Computed properties of Hf5S3Se7 (Cm)

This crystal was derived from Sn5S3Se7 (Cm; itself made from SnSe2 by substitution) by replacing Sn by Hf.

GPAW relaxed the cell in PBE+D3(BJ), with GPAW's PBE PAW data sets, plane waves to 550 eV, Gaussian smearing of 0.1 eV, D3(BJ) dispersion. That geometry also served for the hybrid HSE06@PBE (GPAW) and optB86b-vdW (VASP).

Computing times, on virtual CPUs of a shared server
Method | k-points | One run
PBE+D3(BJ) (GPAW) | 9×4×9 | 17 min on 8 CPUs
optB86b-vdW (VASP) | 9×4×9 | not given
HSE06@PBE (GPAW) | 5×2×5 | 43 min on 8 CPUs
One run is the wall time to compute the 15-atom cell from scratch, at fixed geometry with those k-points, plus any analysis of its bands, orbitals and charges, which differs between methods.

The formation energy's elemental references include the S8 molecule.

Property | Method and value
Band gap (eV) | PBE+D3(BJ) gives 0.42, HSE06@PBE gives 1.22, optB86b-vdW gives 0.41
Formation energy (eV/atom) | PBE+D3(BJ) gives −1.445
Volume per atom (Å³) | PBE+D3(BJ) gives 23.56
Harmonic-mean hole mass (m_e) | optB86b-vdW gives 0.32

In PBE+D3(BJ) the gap is indirect; the valence edge is mainly Se p; the conduction edge is mainly Hf d.

Monoclinic, Cm (No. 8), with a = 22.509 Å, b = 3.685 Å, c = 8.803 Å, β = 104.6°
S 2a (0.9807, 0, 0.276), 2a (0.1822, 0, 0.875), 2a (0.2186, 0, 0.325)
Se 2a (0.3866, 0, 0.491), 2a (0.4146, 0, 0.909), 2a (0.0144, 0, 0.712), 2a (0.5890, 0, 0.096), 2a (0.6126, 0, 0.507), 2a (0.7864, 0, 0.693), 2a (0.8124, 0, 0.108)
Hf 2a (0.0013, 0, 0.005), 2a (0.6025, 0, 0.804), 2a (0.1996, 0, 0.599), 2a (0.7982, 0, 0.398), 2a (0.4010, 0, 0.202)